Relaxed structures: Bi2RuTiO6

In Bi2RuTiO6, every Ti atom was replaced by Al or Sc. Each began in the structure of Bi2RuTiO6, and the atoms and the lattice relaxed within its symmetry.

Bi2RuAlO6 (P4/mmm), held on the lattice of Bi2RuTiO6, spin-polarized, relaxed in PBEsol (VASP):
{"group": "P4/mmm", "cell": {"a": 5.514, "c": 3.954}, "sites": [["Al", "1d", 0.5, 0.5, 0.5], ["Bi", "2f", 0, 0.5, 0], ["O", "1a", 0, 0, 0], ["O", "1c", 0.5, 0.5, 0], ["O", "4k", 0.2562, 0.2562, 0.5], ["Ru", "1b", 0, 0, 0.5]]}
